Computed properties of Co2Au3 (R-3m)

Co2Au3 was built from Co2Cu3 (R-3m; itself made from Cu by substitution) by replacing Cu by Au.

Structure relaxed by PBE in a DFT program. Also run on that structure: r2SCAN. Relaxed separately: the machine-learned potential MACE-MPA-0.

Computing times, on virtual CPUs of a shared Intel Xeon (Granite Rapids) server
Method | k-points | One run
PBE | 16×16×16 | 2.2 min on 6 CPUs
r2SCAN | 16×16×16 | 1.8 min on 12 CPUs
MACE-MPA-0 | n/a | under 1 s on 1 CPU
One run is the wall time to compute the 5-atom cell from scratch, at fixed geometry with those k-points, plus any analysis of its bands, orbitals and charges, which differs between methods.

A machine-learned potential finds that this structure, once disturbed, distorts and gains at least 25 meV per atom. The density of states is a broadened average over interpolated bands, and can be 20% or more from the value at the Fermi level itself. Bulk Co2Au3 was computed with parallel spins. At its relaxed geometry under PBE, the lower of two antiparallel starts ends within 15 meV per magnetic atom, so the true order is left open.

data_Co2Au3
_symmetry_space_group_name_H-M 'R-3m'
_symmetry_Int_Tables_number 166
_cell_length_a 2.823
_cell_length_b 2.823
_cell_length_c 33.707
_cell_angle_alpha 90
_cell_angle_beta 90
_cell_angle_gamma 120
loop_
_atom_site_label
_atom_site_fract_x
_atom_site_fract_y
_atom_site_fract_z
Co1 0 0 0.3979
Au1 0 0 0
Au2 0 0 0.2047

Property | Method and value
Formation energy (eV/atom) | PBE gives 0.263, MACE-MPA-0 gives 0.282
Spin moment per atom (μB) | PBE gives 0.73, r2SCAN gives 0.80
Volume per atom (Å³) | PBE gives 15.51, MACE-MPA-0 gives 15.51
Bulk modulus (GPa) | MACE-MPA-0 gives 151
Density of states at E_F (states/eV per atom) | PBE gives 1.10, r2SCAN gives 0.68

It has no band gap in PBE, and the states at the Fermi level are mainly Co d.

At 0 K, MACE-MPA-0 finds it unstable, with imaginary vibration in a supercell of 80 atoms (down to 96i cm⁻¹). In PBE it is unstable against its elements.